Relaxed structures: HfZr4

One point defect at a time was put into HfZr4: Hf vacancy; Zr-on-Hf antisite. The perfect cell has 40 atoms. Its lattice was held, and the atoms relaxed.

HfZr4 (P-6m2), relaxed in PBEsol:
{"group": "P-6m2", "cell": {"a": 3.186, "c": 25.339}, "sites": [["Hf", "2g", 0, 0, 0.1997], ["Zr", "1a", 0, 0, 0], ["Zr", "1d", "1/3", "2/3", 0.5], ["Zr", "2g", 0, 0, 0.3996], ["Zr", "2h", "1/3", "2/3", 0.1007], ["Zr", "2h", "1/3", "2/3", 0.2987]]}

A neutral Hf vacancy in HfZr4 (P-6m2), 40-atom cell, relaxed in r2SCAN:
{"group": "P3m1", "cell": {"a": 6.472, "c": 25.654}, "sites": [["Hf", "1b", "1/3", "2/3", 0.1987], ["Hf", "3d", 0.3196, 0.1598, 0.8003], ["Hf", "3d", 0.3334, 0.1667, 0.1991], ["Zr", "1a", 0, 0, 0.1001], ["Zr", "1a", 0, 0, 0.2984], ["Zr", "1a", 0, 0, 0.5006], ["Zr", "1a", 0, 0, 0.7012], ["Zr", "1a", 0, 0, 0.8993], ["Zr", "1b", "1/3", "2/3", 0.4009], ["Zr", "1b", "1/3", "2/3", 0.6064], ["Zr", "1b", "1/3", "2/3", 0.994], ["Zr", "3d", 0.0006, 0.5003, 0.8952], ["Zr", "3d", 0.0007, 0.5004, 0.7054], ["Zr", "3d", 0.0014, 0.5007, 0.0989], ["Zr", "3d", 0.0015, 0.5007, 0.5021], ["Zr", "3d", 0.3335, 0.1667, 0.4002], ["Zr", "3d", 0.3355, 0.1677, 0.6018], ["Zr", "3d", 0.3355, 0.1677, 0.9986], ["Zr", "3d", 0.5001, 0.0002, 0.2984]]}

A neutral Hf vacancy in HfZr4 (P-6m2), 40-atom cell, relaxed in PBEsol:
{"group": "P3m1", "cell": {"a": 6.372, "c": 25.339}, "sites": [["Hf", "1a", 0, 0, 0.1985], ["Hf", "3d", 0.0004, 0.5002, 0.1989], ["Hf", "3d", 0.5065, 0.0129, 0.8003], ["Zr", "1a", 0, 0, 0.4009], ["Zr", "1a", 0, 0, 0.6064], ["Zr", "1a", 0, 0, 0.9942], ["Zr", "1c", "2/3", "1/3", 0.1001], ["Zr", "1c", "2/3", "1/3", 0.2986], ["Zr", "1c", "2/3", "1/3", 0.5005], ["Zr", "1c", "2/3", "1/3", 0.7009], ["Zr", "1c", "2/3", "1/3", 0.8996], ["Zr", "3d", 0.0004, 0.5002, 0.4003], ["Zr", "3d", 0.0024, 0.5012, 0.9987], ["Zr", "3d", 0.0024, 0.5012, 0.6018], ["Zr", "3d", 0.1659, 0.3317, 0.5022], ["Zr", "3d", 0.1659, 0.3318, 0.0986], ["Zr", "3d", 0.1665, 0.333, 0.7053], ["Zr", "3d", 0.1665, 0.333, 0.8954], ["Zr", "3d", 0.1667, 0.3334, 0.2985]]}

A neutral Zr-on-Hf antisite in HfZr4 (P-6m2), 40-atom cell, relaxed in r2SCAN:
{"group": "P3m1", "cell": {"a": 6.472, "c": 25.654}, "sites": [["Hf", "1b", "1/3", "2/3", 0.1998], ["Hf", "3d", 0.3333, 0.1667, 0.1998], ["Hf", "3d", 0.3339, 0.167, 0.8003], ["Zr", "1a", 0, 0, 0.101], ["Zr", "1a", 0, 0, 0.2986], ["Zr", "1a", 0, 0, 0.4998], ["Zr", "1a", 0, 0, 0.7015], ["Zr", "1a", 0, 0, 0.8991], ["Zr", "1b", "1/3", "2/3", 0.0001], ["Zr", "1b", "1/3", "2/3", 0.3996], ["Zr", "1b", "1/3", "2/3", 0.6002], ["Zr", "1b", "1/3", "2/3", 0.8003], ["Zr", "3d", 0.0001, 0.5, 0.4999], ["Zr", "3d", 0.0001, 0.5, 0.101], ["Zr", "3d", 0.333, 0.1665, 0.0001], ["Zr", "3d", 0.333, 0.1665, 0.6002], ["Zr", "3d", 0.3333, 0.1666, 0.3996], ["Zr", "3d", 0.5, 0, 0.2986], ["Zr", "3d", 0.5004, 0.0008, 0.701], ["Zr", "3d", 0.5004, 0.0009, 0.8996]]}

A neutral Zr-on-Hf antisite in HfZr4 (P-6m2), 40-atom cell, relaxed in PBEsol:
{"group": "P3m1", "cell": {"a": 6.372, "c": 25.339}, "sites": [["Hf", "1a", 0, 0, 0.1998], ["Hf", "3d", 0, 0.5, 0.1998], ["Hf", "3d", 0.0004, 0.5002, 0.8003], ["Zr", "1a", 0, 0, 0.0001], ["Zr", "1a", 0, 0, 0.3996], ["Zr", "1a", 0, 0, 0.6003], ["Zr", "1a", 0, 0, 0.8003], ["Zr", "1c", "2/3", "1/3", 0.1009], ["Zr", "1c", "2/3", "1/3", 0.2986], ["Zr", "1c", "2/3", "1/3", 0.4998], ["Zr", "1c", "2/3", "1/3", 0.7014], ["Zr", "1c", "2/3", "1/3", 0.8992], ["Zr", "3d", 0, 0.5, 0.3995], ["Zr", "3d", 0.1666, 0.3333, 0.1009], ["Zr", "3d", 0.1666, 0.3333, 0.4999], ["Zr", "3d", 0.1667, 0.3334, 0.2987], ["Zr", "3d", 0.167, 0.334, 0.7009], ["Zr", "3d", 0.167, 0.334, 0.8997], ["Zr", "3d", 0.5002, 0.0003, 0.6002], ["Zr", "3d", 0.5002, 0.0003, 0.0002]]}
